Crystal record: BaCa3Pb8 (R32)

BaCa3Pb8 was modelled from BaSi2 (P4332) by replacing 75% of the Ba by Ca in an ordered pattern, then replacing Si by Pb.

We optimised the atoms and lattice with plane-wave r2SCAN in our DFT code, keeping the symmetry. For comparison we relaxed it with the hybrid HSE06 (our DFT code) and PBEsol (our DFT code).

Computing times, on virtual CPUs of a shared AMD EPYC server
Method | k-points | One run
r2SCAN (our DFT code) | 5×5×5 | 2.4 min on 1 CPU
PBEsol (our DFT code) | 5×5×5 | 80 s on 1 CPU
r2SCAN+rVV10+SOC (our DFT code) | 5×5×5 | 3.4 min on 4 CPUs
TASK (VASP) | 5×5×5 | not given
HISS (our DFT code) | 5×5×5 | 2 min on 12 CPUs
HSE06 (our DFT code) | 5×5×5 | 1.8 min on 12 CPUs
One run is the wall time to compute the 12-atom cell from scratch, at fixed geometry with those k-points, plus any analysis of its bands, orbitals and charges, which differs between methods.

A machine-learned potential finds that this structure, once disturbed, distorts and gains at least 167 meV per atom. HSE06 tends to make a metal's bands too wide and its moments too large, so a GGA is often nearer to measurement. The density of states is a broadened average over interpolated bands, and can be 20% or more from the value at the Fermi level itself.

Formation energy (eV/atom): r2SCAN gives −0.289, HSE06 gives −0.214, PBEsol gives −0.180
Volume per atom (Å³): r2SCAN gives 37.07, HSE06 gives 37.22, PBEsol gives 36.17
Density of states within 0.4 eV of E_F (states/eV per atom): r2SCAN gives 0.42, HSE06 gives 0.38, PBEsol gives 0.48
Highest phonon at Γ (cm⁻¹): r2SCAN gives 152, PBEsol gives 148

It has no band gap in r2SCAN, and the states at the Fermi level are mainly Pb p. It has none in HISS or HSE06 either.

At 0 K, r2SCAN finds it unstable, with imaginary vibration at the zone centre (down to 62i cm⁻¹).

The crystal is trigonal (R32). Its primitive cell in extended XYZ format, in Å:
12
Lattice="7.6442 -0.2778 0.2778 -0.2778 7.6442 0.2778 0.2778 0.2778 7.6442" pbc="T T T"
Pb 3.612 3.479 3.654
Pb 1.982 5.287 1.846
Pb 0.247 4.208 7.675
Pb 1.604 2.393 5.662
Pb 7.44 0.307 4.31
Pb 6.076 5.943 6.596
Pb 3.991 7.295 0.759
Pb 5.625 1.664 2.297
Ca 1.138 0.773 1.025
Ca 4.734 2.936 6.784
Ca 6.619 4.822 3.466
Ba 2.797 6.758 5.125